Relaxed structures: Hf4CN3

In Hf4CN3, a fraction x of the Hf atoms was replaced by Zr. Every composition used one cell of 16 atoms with 8 of these sites, and the atoms and the lattice relaxed.

Hf4CN3 (C2/m), relaxed in r2SCAN (VASP):
{"group": "C2/m", "cell": {"a": 5.568, "b": 3.216, "c": 10.644, "beta": 100.06}, "sites": [["C", "2a", 0, 0, 0], ["Hf", "4i", 0.1256, 0.5, 0.8765], ["Hf", "4i", 0.1262, 0, 0.3778], ["N", "2d", 0, 0.5, 0.5], ["N", "4i", 0.2483, 0, 0.7455]]}

Hf4CN3 (C2/m), relaxed in PBEsol (VASP):
{"group": "C2/m", "cell": {"a": 5.542, "b": 3.201, "c": 10.585, "beta": 100.08}, "sites": [["C", "2a", 0, 0, 0], ["Hf", "4i", 0.1253, 0.5, 0.8758], ["Hf", "4i", 0.126, 0, 0.3774], ["N", "2d", 0, 0.5, 0.5], ["N", "4i", 0.2485, 0, 0.746]]}

Hf5Zr3C2N6 (Pm), relaxed in PBEsol (VASP):
{"group": "Pm", "cell": {"a": 5.573, "b": 3.217, "c": 10.647, "beta": 100.09}, "sites": [["C", "1a", 0.9995, 0, 0.9997], ["C", "1b", 0.5001, 0.5, 0.9994], ["Hf", "1a", 0.8746, 0, 0.6231], ["Hf", "1b", 0.1253, 0.5, 0.8758], ["Hf", "1b", 0.3733, 0.5, 0.6221], ["Hf", "1b", 0.6251, 0.5, 0.3769], ["Hf", "1b", 0.8752, 0.5, 0.1245], ["N", "1a", 0.244, 0, 0.7445], ["N", "1a", 0.5063, 0, 0.5018], ["N", "1a", 0.7512, 0, 0.2543], ["N", "1b", 0.2521, 0.5, 0.2541], ["N", "1b", 0.7513, 0.5, 0.743], ["N", "1b", 0.9955, 0.5, 0.5033], ["Zr", "1a", 0.1272, 0, 0.3783], ["Zr", "1a", 0.3746, 0, 0.1246], ["Zr", "1a", 0.6247, 0, 0.8747]]}

Hf3Zr5C2N6 (Pm), relaxed in PBEsol (VASP):
{"group": "Pm", "cell": {"a": 5.591, "b": 3.229, "c": 10.685, "beta": 100.09}, "sites": [["C", "1a", 0.9976, 0, 0.9988], ["C", "1b", 0.5013, 0.5, 0.9976], ["Hf", "1a", 0.1262, 0, 0.3773], ["Hf", "1a", 0.6247, 0, 0.8752], ["Hf", "1a", 0.8736, 0, 0.6228], ["N", "1a", 0.2473, 0, 0.7457], ["N", "1a", 0.5003, 0, 0.5002], ["N", "1a", 0.757, 0, 0.2554], ["N", "1b", 0.2476, 0.5, 0.2571], ["N", "1b", 0.7493, 0.5, 0.7451], ["N", "1b", 0.9998, 0.5, 0.5005], ["Zr", "1a", 0.3752, 0, 0.1248], ["Zr", "1b", 0.1254, 0.5, 0.875], ["Zr", "1b", 0.3744, 0.5, 0.6225], ["Zr", "1b", 0.6256, 0.5, 0.3776], ["Zr", "1b", 0.8747, 0.5, 0.1245]]}

HfZr7C2N6 (Pm), relaxed in PBEsol (VASP):
{"group": "Pm", "cell": {"a": 5.612, "b": 3.24, "c": 10.724, "beta": 100.1}, "sites": [["C", "1a", 0.9995, 0, 0.9997], ["C", "1b", 0.5001, 0.5, 0.9994], ["Hf", "1a", 0.8745, 0, 0.6232], ["N", "1a", 0.2431, 0, 0.7445], ["N", "1a", 0.5066, 0, 0.5019], ["N", "1a", 0.7517, 0, 0.2541], ["N", "1b", 0.2514, 0.5, 0.2541], ["N", "1b", 0.7521, 0.5, 0.7429], ["N", "1b", 0.9955, 0.5, 0.5034], ["Zr", "1a", 0.1273, 0, 0.378], ["Zr", "1a", 0.3748, 0, 0.1248], ["Zr", "1a", 0.6245, 0, 0.8747], ["Zr", "1b", 0.1253, 0.5, 0.8752], ["Zr", "1b", 0.3735, 0.5, 0.6219], ["Zr", "1b", 0.625, 0.5, 0.3771], ["Zr", "1b", 0.8752, 0.5, 0.1251]]}

Zr4CN3 (C2/m), relaxed in r2SCAN (VASP):
{"group": "C2/m", "cell": {"a": 5.661, "b": 3.27, "c": 10.827, "beta": 100.06}, "sites": [["C", "2a", 0, 0, 0], ["N", "2d", 0, 0.5, 0.5], ["N", "4i", 0.2484, 0, 0.7456], ["Zr", "4i", 0.1253, 0.5, 0.8758], ["Zr", "4i", 0.1261, 0, 0.3776]]}

Zr4CN3 (C2/m), relaxed in PBEsol (VASP):
{"group": "C2/m", "cell": {"a": 5.619, "b": 3.246, "c": 10.74, "beta": 100.08}, "sites": [["C", "2a", 0, 0, 0], ["N", "2d", 0, 0.5, 0.5], ["N", "4i", 0.2485, 0, 0.7461], ["Zr", "4i", 0.125, 0.5, 0.875], ["Zr", "4i", 0.126, 0, 0.3774]]}
